Relaxed structures: SrAgBi

Hydrostatic pressure was applied to SrAgBi. The atoms and the lattice relaxed at each pressure.

SrAgBi (I41md), relaxed in SCAN+rVV10 (VASP):
{"group": "I4_1md", "cell": {"a": 4.662, "c": 16.79}, "sites": [["Ag", "4a", 0, 0, 0.5814], ["Bi", "4a", 0, 0, 0.4173], ["Sr", "4a", 0, 0, 0.0011]]}

SrAgBi (I41md), relaxed in WC (SIESTA):
{"group": "I4_1md", "cell": {"a": 4.641, "c": 16.964}, "sites": [["Ag", "4a", 0, 0, 0.5808], ["Bi", "4a", 0, 0, 0.4177], ["Sr", "4a", 0, 0, 0.0012]]}

SrAgBi (I41md), at 1 GPa, relaxed in r2SCAN (our DFT code):
{"group": "I4_1md", "cell": {"a": 4.676, "c": 16.915}, "sites": [["Ag", "4a", 0, 0, 0.5816], ["Bi", "4a", 0, 0, 0.4178], ["Sr", "4a", 0, 0, 0.0004]]}

SrAgBi (I41md), at 1 GPa, relaxed in PBEsol (our DFT code):
{"group": "I4_1md", "cell": {"a": 4.612, "c": 16.776}, "sites": [["Ag", "4a", 0, 0, 0.5812], ["Bi", "4a", 0, 0, 0.4177], ["Sr", "4a", 0, 0, 0.0009]]}

SrAgBi (I41md), at 1 GPa, relaxed in HSE06 (our DFT code):
{"group": "I4_1md", "cell": {"a": 4.692, "c": 16.942}, "sites": [["Ag", "4a", 0, 0, 0.5819], ["Bi", "4a", 0, 0, 0.4179], ["Sr", "4a", 0, 0, 0.9999]]}

SrAgBi (I41md), at 1 GPa, relaxed in WC (SIESTA):
{"group": "I4_1md", "cell": {"a": 4.601, "c": 16.907}, "sites": [["Ag", "4a", 0, 0, 0.5806], ["Bi", "4a", 0, 0, 0.4179], ["Sr", "4a", 0, 0, 0.0014]]}

SrAgBi (I41md), at 2 GPa, relaxed in r2SCAN (our DFT code):
{"group": "I4_1md", "cell": {"a": 4.636, "c": 16.847}, "sites": [["Ag", "4a", 0, 0, 0.5814], ["Bi", "4a", 0, 0, 0.4179], ["Sr", "4a", 0, 0, 0.0006]]}

SrAgBi (I41md), at 2 GPa, relaxed in PBEsol (our DFT code):
{"group": "I4_1md", "cell": {"a": 4.572, "c": 16.72}, "sites": [["Ag", "4a", 0, 0, 0.5809], ["Bi", "4a", 0, 0, 0.4178], ["Sr", "4a", 0, 0, 0.0011]]}

SrAgBi (I41md), at 2 GPa, relaxed in HSE06 (our DFT code):
{"group": "I4_1md", "cell": {"a": 4.651, "c": 16.868}, "sites": [["Ag", "4a", 0, 0, 0.5817], ["Bi", "4a", 0, 0, 0.418], ["Sr", "4a", 0, 0, 0.0001]]}

SrAgBi (I41md), at 2 GPa, relaxed in WC (SIESTA):
{"group": "I4_1md", "cell": {"a": 4.562, "c": 16.858}, "sites": [["Ag", "4a", 0, 0, 0.5802], ["Bi", "4a", 0, 0, 0.4179], ["Sr", "4a", 0, 0, 0.0016]]}

SrAgBi (I41md), at 4 GPa, relaxed in r2SCAN (our DFT code):
{"group": "I4_1md", "cell": {"a": 4.566, "c": 16.732}, "sites": [["Ag", "4a", 0, 0, 0.5809], ["Bi", "4a", 0, 0, 0.418], ["Sr", "4a", 0, 0, 0.0009]]}

SrAgBi (I41md), at 4 GPa, relaxed in PBEsol (our DFT code):
{"group": "I4_1md", "cell": {"a": 4.502, "c": 16.628}, "sites": [["Ag", "4a", 0, 0, 0.5804], ["Bi", "4a", 0, 0, 0.418], ["Sr", "4a", 0, 0, 0.0014]]}

SrAgBi (I41md), at 4 GPa, relaxed in SCAN+rVV10 (VASP):
{"group": "I4_1md", "cell": {"a": 4.526, "c": 16.545}, "sites": [["Ag", "4a", 0, 0, 0.5807], ["Bi", "4a", 0, 0, 0.4175], ["Sr", "4a", 0, 0, 0.0016]]}

SrAgBi (I41md), at 4 GPa, relaxed in HSE06 (our DFT code):
{"group": "I4_1md", "cell": {"a": 4.579, "c": 16.741}, "sites": [["Ag", "4a", 0, 0, 0.5813], ["Bi", "4a", 0, 0, 0.4181], ["Sr", "4a", 0, 0, 0.0004]]}

SrAgBi (I41md), at 4 GPa, relaxed in WC (SIESTA):
{"group": "I4_1md", "cell": {"a": 4.494, "c": 16.781}, "sites": [["Ag", "4a", 0, 0, 0.5797], ["Bi", "4a", 0, 0, 0.4181], ["Sr", "4a", 0, 0, 0.0019]]}
